Relaxed structures: CoO8Cl2

In a sheet of CoO8Cl2, one Cl atom in 6 was replaced by S, Se or Br. All runs used one cell of 33 atoms, in which the atoms and the in-plane lattice relaxed.

A sheet of CoO8Cl2, spin-polarized, relaxed in r2SCAN:
33
Lattice="0 8.3154 0 -7.2013 -4.1577 0 0 0 19.3819" pbc="T T F"
O -4.801 -2.772 6.544
O -2.4 1.386 6.544
O 0 5.544 6.544
Cl -4.801 -2.772 7.95
Cl -2.4 1.386 7.95
Cl 0 5.544 7.95
O -5.427 -1.552 8.469
O -3.144 0.233 8.469
O -5.831 1.318 8.469
O -1.031 1.318 8.469
O -3.027 2.606 8.469
O -5.544 4.391 8.469
O -0.743 4.391 8.469
O -3.431 5.476 8.469
O -0.626 6.764 8.469
Co -4.801 0 9.691
Co 0 0 9.691
Co -2.4 4.158 9.691
O -6.575 -2.606 10.913
O -3.77 -1.318 10.913
O -6.458 -0.233 10.913
O -1.657 -0.233 10.913
O -4.174 1.552 10.913
O -6.171 2.839 10.913
O -1.37 2.839 10.913
O -4.058 3.924 10.913
O -1.774 5.709 10.913
Cl -2.4 -1.386 11.432
Cl -4.801 2.772 11.432
Cl 0 2.772 11.432
O -2.4 -1.386 12.838
O -4.801 2.772 12.838
O 0 2.772 12.838

A sheet of CoO8Cl2, spin-polarized, relaxed in PBEsol:
33
Lattice="0 8.2998 0 -7.1879 -4.1499 0 0 0 19.3819" pbc="T T F"
O -4.792 -2.767 6.547
O -2.396 1.383 6.547
O 0 5.533 6.547
Cl -4.792 -2.767 7.962
Cl -2.396 1.383 7.962
Cl 0 5.533 7.962
O -5.415 -1.532 8.482
O -3.154 0.227 8.482
O -5.807 1.305 8.482
O -1.015 1.305 8.482
O -3.019 2.618 8.482
O -5.55 4.377 8.482
O -0.758 4.377 8.482
O -3.411 5.455 8.482
O -0.623 6.768 8.482
Co -4.792 0 9.691
Co 0 0 9.691
Co -2.396 4.15 9.691
O -6.565 -2.618 10.9
O -3.777 -1.305 10.9
O -6.43 -0.227 10.9
O -1.638 -0.227 10.9
O -4.169 1.532 10.9
O -6.173 2.845 10.9
O -1.381 2.845 10.9
O -4.034 3.923 10.9
O -1.773 5.682 10.9
Cl -2.396 -1.383 11.42
Cl -4.792 2.767 11.42
Cl 0 2.767 11.42
O -2.396 -1.383 12.835
O -4.792 2.767 12.835
O 0 2.767 12.835

A sheet of CoO8Cl2, spin-polarized, relaxed in r2SCAN+rVV10:
33
Lattice="0 8.2229 0 -7.1212 -4.1114 0 0 0 19.3819" pbc="T T F"
O -4.747 -2.741 6.54
O -2.374 1.37 6.54
O 0 5.482 6.54
Cl -4.747 -2.741 7.946
Cl -2.374 1.37 7.946
Cl 0 5.482 7.946
O -5.393 -1.531 8.465
O -3.099 0.207 8.465
O -5.751 1.324 8.465
O -1.003 1.324 8.465
O -3.019 2.581 8.465
O -5.473 4.318 8.465
O -0.725 4.318 8.465
O -3.377 5.436 8.465
O -0.645 6.692 8.465
Co -4.747 0 9.691
Co 0 0 9.691
Co -2.374 4.111 9.691
O -6.476 -2.581 10.916
O -3.744 -1.324 10.916
O -6.396 -0.207 10.916
O -1.648 -0.207 10.916
O -4.102 1.531 10.916
O -6.118 2.787 10.916
O -1.37 2.787 10.916
O -4.022 3.905 10.916
O -1.729 5.642 10.916
Cl -2.374 -1.37 11.436
Cl -4.747 2.741 11.436
Cl 0 2.741 11.436
O -2.374 -1.37 12.842
O -4.747 2.741 12.842
O 0 2.741 12.842

S substituting for Cl in a sheet of CoO8Cl2, 1 in 6, spin-polarized, relaxed in r2SCAN:
33
Lattice="0 8.3208 0 -7.206 -4.1604 0 0 0 19.3819" pbc="T T F"
O -4.804 -2.774 6.541
O -2.402 1.387 6.546
O 0 5.547 6.558
Cl -2.402 1.387 7.949
S -4.804 -2.774 7.958
Cl 0 5.547 7.96
O -5.322 -1.487 8.531
O -3.135 0.231 8.473
O -5.837 1.338 8.486
O -1.035 1.33 8.473
O -3.036 2.6 8.473
O -0.727 4.386 8.486
O -5.659 4.456 8.531
O -3.431 5.353 8.531
O -0.642 6.757 8.486
Co -4.831 -0.031 9.642
Co -7.165 4.153 9.642
Co -2.416 4.2 9.642
O -6.625 -2.601 10.93
O -3.744 -1.283 10.93
O -6.456 -0.233 10.934
O -1.613 -0.239 10.854
O -4.204 1.516 10.854
O -6.178 2.846 10.934
O -1.389 2.883 10.854
O -4.043 3.884 10.93
O -1.778 5.708 10.934
Cl -2.369 -1.364 11.421
Cl -4.801 2.734 11.421
Cl -0.036 2.791 11.421
O -2.335 -1.316 12.826
O -4.776 2.68 12.826
O -0.095 2.796 12.826

S substituting for Cl in a sheet of CoO8Cl2, 1 in 6, spin-polarized, relaxed in PBEsol:
33
Lattice="0 8.2989 0 -7.1871 -4.1495 0 0 0 19.3819" pbc="T T F"
O -2.396 1.383 6.541
O 0 5.533 6.528
O -4.791 -2.766 6.575
Cl 0 5.533 7.941
S -4.791 -2.766 8.002
Cl -2.396 1.383 7.954
O -3.13 0.216 8.481
O -5.808 1.302 8.462
O -1.017 1.331 8.481
O -3.04 2.603 8.481
O -0.76 4.379 8.462
O -0.619 6.768 8.462
O -5.38 -1.496 8.575
O -5.597 4.387 8.575
O -3.397 5.407 8.575
Co -4.802 -0.044 9.634
Co -7.144 4.162 9.634
Co -2.428 4.181 9.634
O -1.589 -0.234 10.825
O -4.2 1.493 10.825
O -1.398 2.891 10.825
O -6.427 -0.222 10.916
O -6.176 2.844 10.916
O -1.77 5.677 10.916
O -6.619 -2.611 10.954
O -3.743 -1.261 10.954
O -4.012 3.872 10.954
Cl -4.796 2.715 11.414
Cl -0.042 2.796 11.414
Cl -2.349 6.937 11.414
O -2.284 -1.308 12.827
O -4.782 2.633 12.827
O -0.12 2.825 12.827

S substituting for Cl in a sheet of CoO8Cl2, 1 in 6, spin-polarized, relaxed in r2SCAN+rVV10:
33
Lattice="0 8.2274 0 -7.1251 -4.1137 0 0 0 19.3819" pbc="T T F"
O -4.75 -2.742 6.535
O -2.375 1.371 6.542
O 0 5.485 6.555
Cl -2.375 1.371 7.945
S -4.75 -2.742 7.951
Cl 0 5.485 7.956
O -5.3 -1.469 8.526
O -3.089 0.203 8.47
O -5.756 1.345 8.485
O -1.007 1.337 8.47
O -3.03 2.573 8.47
O -0.707 4.312 8.485
O -5.578 4.372 8.526
O -3.373 5.324 8.526
O -0.663 6.684 8.485
Co -4.776 -0.031 9.643
Co -7.086 4.107 9.643
Co -2.389 4.151 9.643
O -6.521 -2.577 10.932
O -3.722 -1.292 10.932
O -6.393 -0.206 10.937
O -1.608 -0.212 10.858
O -4.129 1.499 10.858
O -6.125 2.794 10.937
O -1.388 2.827 10.858
O -4.008 3.869 10.932
O -1.732 5.64 10.937
Cl -2.345 -1.35 11.426
Cl -4.746 2.706 11.426
Cl -0.034 2.757 11.426
O -2.313 -1.302 12.83
O -4.721 2.654 12.83
O -0.092 2.762 12.83

Se substituting for Cl in a sheet of CoO8Cl2, 1 in 6, spin-polarized, relaxed in r2SCAN:
33
Lattice="0 8.3504 0 -7.2317 -4.1752 0 0 0 19.3819" pbc="T T F"
O -4.821 -2.783 6.284
O -2.411 1.392 6.561
O 0 5.567 6.579
Se -4.821 -2.783 7.869
Cl -2.411 1.392 7.965
Cl 0 5.567 7.982
O -5.493 -1.395 8.529
O -3.142 0.235 8.491
O -1.043 1.337 8.491
O -5.863 1.355 8.506
O -3.047 2.603 8.491
O -5.688 4.291 8.529
O -0.716 4.4 8.506
O -3.283 5.454 8.529
O -0.653 6.771 8.506
Co -4.837 -0.031 9.645
Co -7.196 4.177 9.645
Co -2.43 4.205 9.645
O -6.661 -2.607 10.933
O -3.749 -1.278 10.933
O -1.607 -0.254 10.854
O -4.237 1.518 10.854
O -1.387 2.91 10.854
O -4.054 3.886 10.933
O -6.474 -0.237 10.963
O -6.2 2.862 10.963
O -1.789 5.726 10.963
Cl -2.375 -1.369 11.431
Cl -4.82 2.741 11.431
Cl -0.037 2.803 11.431
O -2.348 -1.3 12.835
O -4.773 2.684 12.835
O -0.11 2.792 12.835

Se substituting for Cl in a sheet of CoO8Cl2, 1 in 6, spin-polarized, relaxed in PBEsol:
33
Lattice="0 8.3571 0 -7.2374 -4.1785 0 0 0 19.3819" pbc="T T F"
O -4.825 -2.786 6.278
O -2.412 1.393 6.561
O 0 5.571 6.576
Se -4.825 -2.786 7.874
Cl -2.412 1.393 7.974
Cl 0 5.571 7.989
O -5.489 -1.372 8.539
O -3.159 0.234 8.502
O -1.035 1.326 8.502
O -5.857 1.356 8.511
O -3.043 2.619 8.502
O -5.717 4.289 8.539
O -0.722 4.394 8.511
O -3.268 5.44 8.539
O -0.658 6.785 8.511
Co -4.844 -0.023 9.649
Co -7.208 4.174 9.649
Co -2.423 4.207 9.649
O -1.601 -0.253 10.842
O -4.244 1.513 10.842
O -1.392 2.919 10.842
O -6.665 -2.623 10.923
O -3.764 -1.274 10.923
O -4.046 3.897 10.923
O -6.464 -0.235 10.959
O -6.214 2.877 10.959
O -1.797 5.716 10.959
Cl -2.382 -1.373 11.422
Cl -4.823 2.749 11.422
Cl -0.033 2.802 11.422
O -2.354 -1.299 12.836
O -4.773 2.688 12.836
O -0.11 2.789 12.836

Se substituting for Cl in a sheet of CoO8Cl2, 1 in 6, spin-polarized, relaxed in r2SCAN+rVV10:
33
Lattice="0 8.2637 0 -7.1566 -4.1319 0 0 0 19.3819" pbc="T T F"
O -4.771 -2.755 6.275
O -2.386 1.377 6.558
O 0 5.509 6.579
Se -4.771 -2.755 7.86
Cl -2.386 1.377 7.961
Cl 0 5.509 7.982
O -5.462 -1.378 8.524
O -3.099 0.209 8.488
O -1.017 1.344 8.488
O -5.787 1.36 8.507
O -3.041 2.579 8.488
O -5.617 4.223 8.524
O -0.7 4.332 8.507
O -3.234 5.42 8.524
O -0.67 6.704 8.507
Co -4.788 -0.032 9.646
Co -7.12 4.133 9.646
Co -2.405 4.163 9.646
O -6.564 -2.586 10.937
O -3.729 -1.286 10.937
O -1.604 -0.227 10.856
O -4.165 1.503 10.856
O -1.387 2.856 10.856
O -4.021 3.873 10.937
O -6.416 -0.213 10.965
O -6.149 2.814 10.965
O -1.747 5.663 10.965
Cl -2.353 -1.355 11.434
Cl -4.768 2.715 11.434
Cl -0.036 2.771 11.434
O -2.327 -1.286 12.838
O -4.721 2.658 12.838
O -0.109 2.76 12.838

Br substituting for Cl in a sheet of CoO8Cl2, 1 in 6, spin-polarized, relaxed in r2SCAN:
33
Lattice="0 8.3765 0 -7.2543 -4.1883 0 0 0 19.3819" pbc="T T F"
O -4.836 -2.792 6.268
O -2.418 1.396 6.565
O 0 5.584 6.589
Br -4.836 -2.792 7.854
Cl -2.418 1.396 7.972
Cl 0 5.584 7.995
O -5.523 -1.41 8.441
O -5.69 4.298 8.441
O -3.296 5.488 8.441
O -3.176 0.254 8.49
O -1.05 1.311 8.49
O -5.884 1.365 8.516
O -3.029 2.623 8.49
O -0.712 4.413 8.516
O -0.658 6.786 8.516
Co -4.848 0.021 9.705
Co -2.394 4.188 9.705
Co -0.012 8.356 9.705
O -6.626 -2.616 10.879
O -3.789 -1.33 10.879
O -1.669 -0.254 10.923
O -4.222 1.573 10.923
O -1.363 2.87 10.923
O -4.094 3.946 10.879
O -6.494 -0.246 10.955
O -6.212 2.875 10.955
O -1.802 5.747 10.955
Cl -7.245 -1.409 11.436
Cl -2.434 -1.397 11.436
Cl -4.83 2.806 11.436
O -7.247 -1.453 12.841
O -2.471 -1.374 12.841
O -4.79 2.827 12.841

Br substituting for Cl in a sheet of CoO8Cl2, 1 in 6, spin-polarized, relaxed in PBEsol:
33
Lattice="0 8.3834 0 -7.2602 -4.1917 0 0 0 19.3819" pbc="T T F"
O -4.84 -2.794 6.276
O -2.42 1.397 6.572
O 0 5.589 6.588
Br -4.84 -2.794 7.883
Cl -2.42 1.397 7.988
Cl 0 5.589 8.004
O -5.497 -1.321 8.49
O -3.181 0.246 8.511
O -1.043 1.314 8.511
O -5.879 1.375 8.526
O -3.037 2.632 8.511
O -5.788 4.284 8.49
O -0.71 4.404 8.526
O -3.236 5.421 8.49
O -0.671 6.796 8.526
Co -4.862 0.014 9.682
Co -2.397 4.204 9.682
Co -0.001 8.358 9.682
O -6.653 -2.623 10.869
O -3.785 -1.311 10.869
O -1.631 -0.261 10.887
O -6.48 -0.235 10.949
O -4.251 1.543 10.887
O -6.237 2.889 10.949
O -1.378 2.91 10.887
O -4.083 3.933 10.869
O -1.804 5.729 10.949
Cl -2.419 -1.397 11.418
Cl -4.841 2.793 11.418
Cl -0.001 2.796 11.418
O -2.441 -1.354 12.832
O -4.792 2.791 12.832
O -0.027 2.754 12.832

Br substituting for Cl in a sheet of CoO8Cl2, 1 in 6, spin-polarized, relaxed in r2SCAN+rVV10:
33
Lattice="0 8.2844 0 -7.1745 -4.1422 0 0 0 19.3819" pbc="T T F"
O -4.783 -2.761 6.263
O -2.392 1.381 6.562
O 0 5.523 6.584
Br -4.783 -2.761 7.85
Cl -2.392 1.381 7.968
Cl 0 5.523 7.99
O -5.49 -1.391 8.44
O -5.616 4.225 8.44
O -3.243 5.451 8.44
O -3.129 0.225 8.488
O -1.022 1.32 8.488
O -5.804 1.37 8.512
O -3.023 2.597 8.488
O -0.695 4.342 8.512
O -0.676 6.716 8.512
Co -4.795 0.02 9.705
Co -2.368 4.143 9.705
Co -0.011 8.264 9.705
O -6.526 -2.59 10.882
O -3.763 -1.337 10.882
O -1.661 -0.227 10.925
O -4.149 1.552 10.925
O -1.364 2.817 10.925
O -4.06 3.928 10.882
O -6.434 -0.218 10.958
O -6.16 2.822 10.958
O -1.755 5.681 10.958
Cl -7.166 -1.394 11.44
Cl -2.407 -1.382 11.44
Cl -4.776 2.776 11.44
O -7.167 -1.439 12.845
O -2.445 -1.358 12.845
O -4.737 2.797 12.845
